Magnetic moments of Lu3Fe3Ga8 (Immm)

The starting structure is that of Lu3Cu3Ga8 (Immm), with Cu replaced by Fe.

Method
VASP relaxed the atoms and the lattice in PBE, with PBE PAW potentials (Fe_pv, Ga_d, Lu_3), a 520 eV cutoff, Gaussian smearing of 0.1 eV and 7×7×7 k-points along the computed cell's own vectors. The spins are collinear and spin–orbit coupling is left out, so no moment has an orbital part. An atom's moment is the part within a sphere round it, so the atoms' moments needn't add up to the cell's. In a test, such moments on V to Ni lay typically 0.2 to 0.4 μB from measured ordered moments. In a test, a search of spin orders like the one below ended with antiparallel spins for three in four known antiferromagnets, and with parallel ones for seven in eight ferromagnets.

Computing times, on virtual CPUs of a shared server
Method | k-points | Work | Runs | Total CPU time
PBE (VASP) | 7×7×7 | 1 cell of 14 atoms, relaxed | 6 | 28 h
A total includes any relaxation, mostly from another method's geometry, and further runs for band edges, spin states, other properties or references, whose cells and meshes can differ.

The PBE formation energy is against the pure elements, each relaxed by the same method, and has no fitted corrections. In a test on known compounds, such values lay typically 0.05 eV per atom from measured enthalpies, and over 0.18 in one case of ten. It doesn't show whether the crystal is stable against other compounds.

Structure
The crystal is orthorhombic (Immm). Its 14-atom cell in POSCAR format:
Lu3Fe3Ga8
1.0
4.1961 0 0
-2.0981 4.638 6.0834
2.0981 -4.638 6.0834
Fe Ga Lu
3 8 3
Direct
0.5 0.5 0.5
0.8391 0.3391 0.6609
0.1609 0.6609 0.3391
0.7069 0.8352 0.4215
0.2931 0.1648 0.5785
0.2931 0.4215 0.8352
0.7069 0.5785 0.1648
0.6391 0.9898 0.7116
0.3609 0.0102 0.2884
0.3609 0.7116 0.9898
0.6391 0.2884 0.0102
0 0 0
0 0.2988 0.2988
0 0.7012 0.7012

Spin moments in μB, in the same order of atoms:
PBE: 2.33 2.03 2.03 −0.02 −0.02 −0.02 −0.02 −0.02 −0.02 −0.02 −0.02 −0.02 −0.08 −0.08

Results
Net spin moment of the 14-atom cell: PBE gives 5.97 μB
Formation energy: PBE gives −0.421 eV/atom
Volume: PBE gives 16.91 Å³ per atom

In PBE the state given has parallel spins, and no gap or one of under 0.1 eV. Its spins started with sizes of 3 μB on Fe. The crystal was first relaxed from a start with parallel spins, and two other patterns of signs were then tried at that geometry. The first state is the one given. The nearest other had antiparallel spins that cancel, and lay within 1 meV per atom of Fe of it, above or below. So small a difference leaves the true order open. The relaxation kept the symmetry of the atoms and their starting spins. Any distortions of under 0.02 Å were then averaged out.